Monoclinic PtNb2S4Se2 from first principles

The starting structure is a calculated one from the Open Quantum Materials Database.

Method
We optimised the atoms and lattice with plane-wave r2SCAN+D3(BJ) in our DFT code, keeping the symmetry. For comparison we relaxed it with rVV10 (our DFT code).

Computing times, on virtual CPUs of a shared AMD EPYC server
Method | k-points | One run
r2SCAN+D3(BJ) (our DFT code) | 9×9×9 | 93 s on 2 CPUs
r2SCAN+D3(BJ) (VASP) | 9×9×9 | not given
rVV10 (our DFT code) | 9×9×9 | 96 s on 1 CPU
r2SCAN+SOC (our DFT code) | 9×9×9 | 1.7 min on 6 CPUs
HSE06+D3(BJ) (our DFT code) | 9×9×9 | 78 s on 16 CPUs
PBEsol+DMFT (w2dynamics) | 12×12×12 | not given
One run is the wall time to compute the 9-atom cell from scratch, at fixed geometry with those k-points, plus any analysis of its bands, orbitals and charges, which differs between methods. DMFT's k-points and times are for primitive cells, which can have fewer atoms, and one run covers its bands and all the iterations of its loop.

The formation energy's elemental references include the S8 molecule. The density of states is a broadened average over interpolated bands, and can be 20% or more from the value at the Fermi level itself. The k-mesh alone can make changes of about 3% in the density of states, so its trend here is hardly resolved.

Structure
{"space_group": "C2/m (No. 12)", "abc_angstrom": [12.172, 3.308, 9.936], "angles": [90, 114.99, 90], "sites": [["S", "4i", 0.21, 0, 0.1245], ["S", "4i", 0.3331, 0, 0.4534], ["Se", "4i", 0.0015, 0, 0.2477], ["Nb", "4i", 0.681, 0, 0.2925], ["Pt", "2a", 0, 0, 0]]}

Properties
Method | Formation energy (eV/atom) | Volume per atom (Å³) | Density of states at E_F (states/eV per atom) | Highest phonon at Γ (cm⁻¹)
r2SCAN+D3(BJ) | −0.983 | 20.14 | 0.17 | n/a
rVV10 | −0.864 | 20.91 | 0.19 | 358

It has no band gap in r2SCAN+D3(BJ). It has none in HSE06+D3(BJ) either. Dynamical mean-field theory (PBEsol+DMFT in w2dynamics; U = 3 eV and J = 0.48 eV on Nb d; a static U of 3 eV on S p and 3 eV on Se p) describes the paramagnet at 600 K. Such results depend on U and J, and some true Mott insulators stay metals. The paramagnet is a Fermi liquid. It has a mass enhancement of 1.0 and no large unscreened d moment.

Stability
At 0 K, rVV10 finds no imaginary vibration at the zone centre.